Computed properties of Ta2Hf5 (I4/mmm)

This crystal was built from Ta2Nb5 (I4/mmm) by replacing Nb by Hf.

We optimised the atoms and lattice with plane-wave r2SCAN in our DFT code, keeping the symmetry. For comparison we relaxed it with the hybrid HSE06 (our DFT code), PBEsol (our DFT code) and the machine-learned potential PET-OMAD-S.

Computing times, on virtual CPUs of a shared AMD EPYC server
Method | k-points | One run
r2SCAN (our DFT code) | 10×10×10 | 2.1 min on 1 CPU
r2SCAN (VASP) | 10×10×10 | not given
PBEsol (our DFT code) | 10×10×10 | 54 s on 1 CPU
r2SCAN+D3(BJ)-ATM (our DFT code) | 10×10×10 | 1.7 min on 1 CPU
rMS-RPBEl (VASP) | 10×10×10 | not given
HSE06 (our DFT code) | 8×8×8 | 31 s on 16 CPUs
PET-OMAD-S | n/a | under 1 s on 1 CPU
One run is the wall time to compute the 7-atom cell from scratch, at fixed geometry with those k-points, plus any analysis of its bands, orbitals and charges, which differs between methods.

HSE06 tends to make a metal's bands too wide and its moments too large, so a GGA is often nearer to measurement. The density of states is a broadened average over interpolated bands, and can be 20% or more from the value at the Fermi level itself.

data_Ta2Hf5
_symmetry_space_group_name_H-M 'I4/mmm'
_symmetry_Int_Tables_number 139
_cell_length_a 3.302
_cell_length_b 3.302
_cell_length_c 27.197
_cell_angle_alpha 90
_cell_angle_beta 90
_cell_angle_gamma 90
loop_
_atom_site_label
_atom_site_fract_x
_atom_site_fract_y
_atom_site_fract_z
Hf1 0 0 0
Hf2 0 0 0.1547
Hf3 0 0 0.4223
Ta1 0 0 0.2772

Property | Method and value
Formation energy (eV/atom) | r2SCAN gives 0.113, HSE06 gives 0.141, PBEsol gives 0.096, PET-OMAD-S gives 0.086
Volume per atom (Å³) | r2SCAN gives 21.19, HSE06 gives 21.64, PBEsol gives 20.48, PET-OMAD-S gives 20.48
Bulk modulus (GPa) | PBEsol gives 123, PET-OMAD-S gives 99
Density of states at E_F (states/eV per atom) | r2SCAN gives 1.37, HSE06 gives 1.04, PBEsol gives 1.44
Highest phonon at Γ (cm⁻¹) | r2SCAN gives 159, HSE06 gives 170, PBEsol gives 159, PET-OMAD-S gives 152

It has no band gap in r2SCAN. It has none in HSE06 either.

At 0 K, r2SCAN finds no imaginary vibration at the zone centre. In r2SCAN it is unstable against its elements.